Relaxed structures: CuCl

In CuCl, every Cl atom was replaced by F, Br or I. Each began in the structure of CuCl, and the atoms and the lattice relaxed within its symmetry.

CuCl (P63mc), relaxed in PBE (Quantum ESPRESSO):
{"group": "P6_3mc", "cell": {"a": 3.814, "c": 6.319}, "sites": [["Cl", "2b", "1/3", "2/3", 0.0032], ["Cu", "2b", "1/3", "2/3", 0.3718]]}

CuBr (P63mc), held on the lattice of CuCl, relaxed in PBE (Quantum ESPRESSO):
{"group": "P6_3mc", "cell": {"a": 3.817, "c": 6.323}, "sites": [["Br", "2b", "1/3", "2/3", 0.0027], ["Cu", "2b", "1/3", "2/3", 0.3723]]}
